Relaxed structures: MgTe

In MgTe, one Mg atom in 24 was replaced by P or Sr. All runs used one cell of 48 atoms, in which the atoms and the lattice relaxed.

MgTe (P63/mmc), relaxed in vdW-DF2 (VASP):
{"group": "P6_3/mmc", "cell": {"a": 4.322, "c": 7.038}, "sites": [["Mg", "2a", 0, 0, 0], ["Te", "2c", "1/3", "2/3", 0.25]]}

P substituting for Mg in MgTe (P63/mmc), 1 in 24, relaxed in r2SCAN (VASP):
48
Lattice="-4.1974 -7.268 6.8742 8.3919 -0.0007 6.8717 -4.1962 7.2646 6.8713" pbc="T T T"
Mg 0.001 -0.004 3.464
Te -0.006 -2.436 5.158
Te -2.101 1.22 5.156
Te 2.114 1.206 5.156
Mg -2.1 -3.646 6.864
Mg 0.002 -0.003 6.873
Mg 4.21 -0.002 6.864
Mg -2.102 3.637 6.863
Te -4.197 -4.907 8.546
Te -2.142 6.083 8.545
Te 0.016 -4.847 8.596
Te -2.096 -1.234 8.578
Te 2.116 -1.206 8.578
Te 6.342 -1.189 8.553
Te -4.201 2.406 8.596
Te -0.014 2.428 8.577
Te 4.191 2.431 8.596
Mg -2.07 -3.648 10.307
Mg 2.121 -3.623 10.292
Mg -4.19 -0.031 10.289
Mg 0.002 -0.004 10.298
Mg 4.194 0.02 10.306
Mg -2.119 3.612 10.305
Mg 2.077 3.64 10.29
Te 2.145 -6.088 12.048
Te -4.188 -2.441 11.997
Te 0.017 -2.435 12.018
Te 4.204 -2.415 12.001
Te -6.339 1.182 12.047
Te -2.112 1.197 12.017
Te 2.1 1.225 12.018
Te -0.013 4.841 11.996
Te 4.202 4.895 12.047
Mg -2.097 -3.638 13.735
Mg 2.104 -3.646 13.731
P -8.383 0 13.743
Mg -4.203 -0.005 13.731
Mg 0.002 -0.005 13.725
Mg 4.197 -0.005 13.734
Mg -2.095 3.629 13.734
Mg 2.105 3.64 13.731
Te -2.111 -1.214 15.439
Te 2.104 -1.23 15.441
Te 0.011 2.427 15.438
Mg 0.001 -0.005 17.138
Mg 2.095 -3.64 17.171
Mg -4.192 -0.002 17.172
Mg 2.099 3.63 17.168

P substituting for Mg in MgTe (P63/mmc), 1 in 24, relaxed in PBEsol (VASP):
48
Lattice="-4.1666 -7.2168 6.8325 8.3328 -0.0001 6.8321 -4.1667 7.2166 6.8323" pbc="T T T"
Mg 0.003 -0.002 3.462
Te -0.01 -2.421 5.129
Te -2.087 1.219 5.13
Te 2.104 1.197 5.129
Mg -2.087 -3.619 6.827
Mg 0.003 -0.002 6.839
Mg 4.18 -0.003 6.827
Mg -2.085 3.617 6.828
Te -4.169 -4.894 8.483
Te 0.02 -4.815 8.549
Te -2.084 -1.226 8.53
Te 2.106 -1.197 8.529
Te 6.326 -1.168 8.482
Te -4.174 2.389 8.549
Te -0.014 2.417 8.53
Te 4.162 2.42 8.549
Te -2.148 6.057 8.482
Mg -2.062 -3.628 10.241
Mg 2.11 -3.602 10.234
Mg -4.17 -0.027 10.235
Mg 0.003 -0.002 10.238
Mg 4.175 0.023 10.241
Mg -2.105 3.598 10.242
Mg 2.067 3.624 10.234
Te -4.156 -2.424 11.927
Te 0.019 -2.421 11.946
Te 4.179 -2.393 11.927
Te -2.101 1.193 11.947
Te 2.089 1.222 11.946
Te -0.015 4.81 11.927
Te 2.154 -6.061 11.993
Te -6.321 1.165 11.994
Te 4.174 4.891 11.994
Mg 2.09 -3.621 13.649
Mg -4.175 -0.001 13.649
Mg 0.003 -0.002 13.637
Mg 2.092 3.615 13.649
Mg -2.081 -3.61 13.654
Mg 4.169 -0.002 13.654
Mg -2.081 3.606 13.654
Te -2.099 -1.201 15.346
Te 2.092 -1.223 15.346
Te 0.015 2.418 15.346
Mg 0.002 -0.002 17.013
Mg 2.086 -3.61 17.071
Mg -4.165 -0.002 17.07
Mg 2.085 3.606 17.071
P 0.003 -0.002 20.486

Sr substituting for Mg in MgTe (P63/mmc), 1 in 24, relaxed in r2SCAN (VASP):
{"group": "R-3", "cell": {"a": 14.634, "c": 20.788}, "sites": [["Mg", "3b", 0, 0, 0.5], ["Mg", "6c", 0, 0, 0.1708], ["Mg", "6c", 0, 0, 0.334], ["Mg", "9d", 0, 0.5, 0.5], ["Mg", "9e", 0, 0.5, 0], ["Mg", "18f", 0.0016, 0.5009, 0.3334], ["Mg", "18f", 0.0034, 0.5016, 0.1647], ["Sr", "3a", 0, 0, 0], ["Te", "18f", 0.0002, 0.166, 0.417], ["Te", "18f", 0.0007, 0.8338, 0.2511], ["Te", "18f", 0.001, 0.1745, 0.0905], ["Te", "18f", 0.001, 0.6649, 0.7478]]}

Sr substituting for Mg in MgTe (P63/mmc), 1 in 24, relaxed in PBEsol (VASP):
{"group": "R-3", "cell": {"a": 14.535, "c": 20.648}, "sites": [["Mg", "3b", 0, 0, 0.5], ["Mg", "6c", 0, 0, 0.1701], ["Mg", "6c", 0, 0, 0.3335], ["Mg", "9d", 0, 0.5, 0.5], ["Mg", "9e", 0, 0.5, 0], ["Mg", "18f", 0.0004, 0.5, 0.3336], ["Mg", "18f", 0.004, 0.5012, 0.1646], ["Sr", "3a", 0, 0, 0], ["Te", "18f", 0.0005, 0.8335, 0.2509], ["Te", "18f", 0.0005, 0.8344, 0.5834], ["Te", "18f", 0.0008, 0.665, 0.748], ["Te", "18f", 0.0015, 0.1745, 0.0904]]}

Sr substituting for Mg in MgTe (P63/mmc), 1 in 24, relaxed in vdW-DF2 (VASP):
{"group": "R-3", "cell": {"a": 15.039, "c": 21.368}, "sites": [["Mg", "3b", 0, 0, 0.5], ["Mg", "6c", 0, 0, 0.1712], ["Mg", "6c", 0, 0, 0.3345], ["Mg", "9d", 0, 0.5, 0.5], ["Mg", "9e", 0, 0.5, 0], ["Mg", "18f", 0.0023, 0.5023, 0.1647], ["Mg", "18f", 0.0045, 0.5025, 0.3331], ["Sr", "3a", 0, 0, 0], ["Te", "18f", 0.0003, 0.1737, 0.0915], ["Te", "18f", 0.001, 0.1668, 0.4181], ["Te", "18f", 0.0011, 0.8344, 0.252], ["Te", "18f", 0.0018, 0.6705, 0.0798]]}
